Relaxed structures: LaYOs4

In LaYOs4, one Y atom in 4 was replaced by Sr, Zr or Lu. All runs used one cell of 24 atoms, in which the atoms and the lattice relaxed.

LaYOs4 (F-43m), relaxed in r2SCAN:
{"group": "F-43m", "cell": {"a": 7.643}, "sites": [["La", "4c", 0.25, 0.25, 0.25], ["Os", "16e", 0.1253, 0.1253, 0.8747], ["Y", "4b", 0, 0, 0.5]]}

LaYOs4 (F-43m), relaxed in r2SCAN+D3(BJ)-ATM+SOC:
{"group": "F-43m", "cell": {"a": 7.632}, "sites": [["La", "4c", 0.25, 0.25, 0.25], ["Os", "16e", 0.1252, 0.1252, 0.8748], ["Y", "4b", 0, 0, 0.5]]}

LaYOs4 (F-43m), relaxed in HSE06:
{"group": "F-43m", "cell": {"a": 7.612}, "sites": [["La", "4c", 0.25, 0.25, 0.25], ["Os", "16e", 0.1251, 0.1251, 0.8749], ["Y", "4b", 0, 0, 0.5]]}

Sr substituting for Y in LaYOs4 (F-43m), 1 in 4, relaxed in r2SCAN:
{"group": "P-43m", "cell": {"a": 7.677}, "sites": [["La", "4e", 0.2566, 0.2566, 0.2566], ["Os", "4e", 0.1267, 0.1267, 0.8733], ["Os", "12i", 0.1101, 0.3681, 0.6319], ["Sr", "1b", 0.5, 0.5, 0.5], ["Y", "3d", 0, 0, 0.5]]}

Sr substituting for Y in LaYOs4 (F-43m), 1 in 4, relaxed in PBEsol:
{"group": "P-43m", "cell": {"a": 7.616}, "sites": [["La", "4e", 0.2559, 0.2559, 0.2559], ["Os", "4e", 0.1261, 0.1261, 0.8739], ["Os", "12i", 0.1124, 0.3689, 0.6311], ["Sr", "1b", 0.5, 0.5, 0.5], ["Y", "3d", 0, 0, 0.5]]}

Sr substituting for Y in LaYOs4 (F-43m), 1 in 4, relaxed in r2SCAN+D3(BJ)-ATM+SOC:
{"group": "P-43m", "cell": {"a": 7.661}, "sites": [["La", "4e", 0.2562, 0.2562, 0.2562], ["Os", "4e", 0.1261, 0.1261, 0.8739], ["Os", "12i", 0.1122, 0.3689, 0.6311], ["Sr", "1b", 0.5, 0.5, 0.5], ["Y", "3d", 0, 0, 0.5]]}

Sr substituting for Y in LaYOs4 (F-43m), 1 in 4, relaxed in HSE06:
{"group": "P-43m", "cell": {"a": 7.648}, "sites": [["La", "4e", 0.2566, 0.2566, 0.2566], ["Os", "4e", 0.1275, 0.1275, 0.8725], ["Os", "12i", 0.1092, 0.3681, 0.6319], ["Sr", "1b", 0.5, 0.5, 0.5], ["Y", "3d", 0, 0, 0.5]]}

Zr substituting for Y in LaYOs4 (F-43m), 1 in 4, relaxed in r2SCAN:
{"group": "P-43m", "cell": {"a": 7.624}, "sites": [["La", "4e", 0.2479, 0.2479, 0.2479], ["Os", "4e", 0.1262, 0.1262, 0.8738], ["Os", "12i", 0.1312, 0.378, 0.622], ["Y", "3d", 0, 0, 0.5], ["Zr", "1b", 0.5, 0.5, 0.5]]}

Zr substituting for Y in LaYOs4 (F-43m), 1 in 4, relaxed in PBEsol:
{"group": "P-43m", "cell": {"a": 7.57}, "sites": [["La", "4e", 0.2482, 0.2482, 0.2482], ["Os", "4e", 0.1261, 0.1261, 0.8739], ["Os", "12i", 0.1307, 0.3778, 0.6222], ["Y", "3d", 0, 0, 0.5], ["Zr", "1b", 0.5, 0.5, 0.5]]}

Zr substituting for Y in LaYOs4 (F-43m), 1 in 4, relaxed in r2SCAN+D3(BJ)-ATM+SOC:
{"group": "P-43m", "cell": {"a": 7.613}, "sites": [["La", "4e", 0.2482, 0.2482, 0.2482], ["Os", "4e", 0.1259, 0.1259, 0.8741], ["Os", "12i", 0.1309, 0.3778, 0.6222], ["Y", "3d", 0, 0, 0.5], ["Zr", "1b", 0.5, 0.5, 0.5]]}

Zr substituting for Y in LaYOs4 (F-43m), 1 in 4, relaxed in HSE06:
{"group": "P-43m", "cell": {"a": 7.592}, "sites": [["La", "4e", 0.2484, 0.2484, 0.2484], ["Os", "4e", 0.1257, 0.1257, 0.8743], ["Os", "12i", 0.1303, 0.3775, 0.6225], ["Y", "3d", 0, 0, 0.5], ["Zr", "1b", 0.5, 0.5, 0.5]]}

Lu substituting for Y in LaYOs4 (F-43m), 1 in 4, relaxed in r2SCAN:
{"group": "P-43m", "cell": {"a": 7.634}, "sites": [["La", "4e", 0.2492, 0.2492, 0.2492], ["Lu", "1b", 0.5, 0.5, 0.5], ["Os", "4e", 0.1253, 0.1253, 0.8747], ["Os", "12i", 0.1285, 0.3763, 0.6237], ["Y", "3d", 0, 0, 0.5]]}

Lu substituting for Y in LaYOs4 (F-43m), 1 in 4, relaxed in PBEsol:
{"group": "P-43m", "cell": {"a": 7.581}, "sites": [["La", "4e", 0.2493, 0.2493, 0.2493], ["Lu", "1b", 0.5, 0.5, 0.5], ["Os", "4e", 0.1253, 0.1253, 0.8747], ["Os", "12i", 0.1281, 0.3761, 0.6239], ["Y", "3d", 0, 0, 0.5]]}

Lu substituting for Y in LaYOs4 (F-43m), 1 in 4, relaxed in r2SCAN+D3(BJ)-ATM+SOC:
{"group": "P-43m", "cell": {"a": 7.623}, "sites": [["La", "4e", 0.2493, 0.2493, 0.2493], ["Lu", "1b", 0.5, 0.5, 0.5], ["Os", "4e", 0.1252, 0.1252, 0.8748], ["Os", "12i", 0.1284, 0.3763, 0.6237], ["Y", "3d", 0, 0, 0.5]]}

Lu substituting for Y in LaYOs4 (F-43m), 1 in 4, relaxed in HSE06:
{"group": "P-43m", "cell": {"a": 7.606}, "sites": [["La", "4e", 0.249, 0.249, 0.249], ["Lu", "1b", 0.5, 0.5, 0.5], ["Os", "4e", 0.1246, 0.1246, 0.8754], ["Os", "12i", 0.1285, 0.3762, 0.6238], ["Y", "3d", 0, 0, 0.5]]}
